Crystal record: Cu5Co7 (P3m1)

This crystal was built from Rh5Co7 (P3m1; itself made from Co by substitution) by replacing Rh by Cu.

Method
The geometry is from PBEsol (our DFT code, 420 eV cutoff) under symmetry constraints. Single-point runs followed with the hybrid HSE06 (our DFT code). Values from the machine-learned potential MACE-MPA-0 follow a separate relaxation.

Computing times, on virtual CPUs of a shared AMD EPYC server
Method | k-points | One run
PBEsol (our DFT code) | 14×14×1 | 65 s on 2 CPUs
r2SCAN (Quantum ESPRESSO) | 14×14×1 | not given
TM (VASP) | 14×14×1 | not given
HSE06 (our DFT code) | 13×13×1 | 2 min on 12 CPUs
MACE-MPA-0 | n/a | under 1 s on 1 CPU
PBEsol+DMFT (w2dynamics) | 16×16×2 | not given
One run is the wall time to compute the 12-atom cell from scratch, at fixed geometry with those k-points, plus any analysis of its bands, orbitals and charges, which differs between methods. DMFT's k-points and times are for primitive cells, which can have fewer atoms, and one run covers its bands and all the iterations of its loop.

HSE06 tends to make a metal's bands too wide and its moments too large, so a GGA is often nearer to measurement. Bulk Cu5Co7 was computed with parallel spins. At its relaxed geometry under PBEsol, one antiparallel start ends within 15 meV per magnetic atom, so the true order is left open.

Structure
data_Cu5Co7
_symmetry_space_group_name_H-M 'P3m1'
_symmetry_Int_Tables_number 156
_cell_length_a 2.466
_cell_length_b 2.466
_cell_length_c 24.579
_cell_angle_alpha 90
_cell_angle_beta 90
_cell_angle_gamma 120
loop_
_atom_site_label
_atom_site_fract_x
_atom_site_fract_y
_atom_site_fract_z
Co1 0 0 0.0425
Co2 0 0 0.2118
Co3 0.3333 0.6667 0.2913
Co4 0 0 0.3707
Co5 0.3333 0.6667 0.6252
Co6 0.3333 0.6667 0.7948
Co7 0 0 0.8729
Cu1 0.3333 0.6667 0.1269
Cu2 0.3333 0.6667 0.4553
Cu3 0 0 0.5409
Cu4 0 0 0.7096
Cu5 0.3333 0.6667 0.9581

Properties
Property | PBEsol | HSE06 | MACE-MPA-0
Formation energy (eV/atom) | 0.093 | n/a | 0.089
Spin moment per atom (μB) | 0.92 | 1.11 | n/a
Volume per atom (Å³) | 10.79 | n/a | 11.34
Bulk modulus (GPa) | n/a | n/a | 163

It has no band gap in PBEsol, and the states at the Fermi level are mainly Co d. It has none in HSE06 either. Dynamical mean-field theory (PBEsol+DMFT in w2dynamics; U = 7.3 eV and J = 0.88 eV on Co d) describes the paramagnet at 600 K. Such results depend on U and J. The paramagnet is a Fermi liquid. It has a mass enhancement of 2.3 and unscreened d moments of up to 0.9 μB.

Stability
At 0 K, MACE-MPA-0 finds no imaginary vibration at the zone centre. In PBEsol it is unstable against its elements.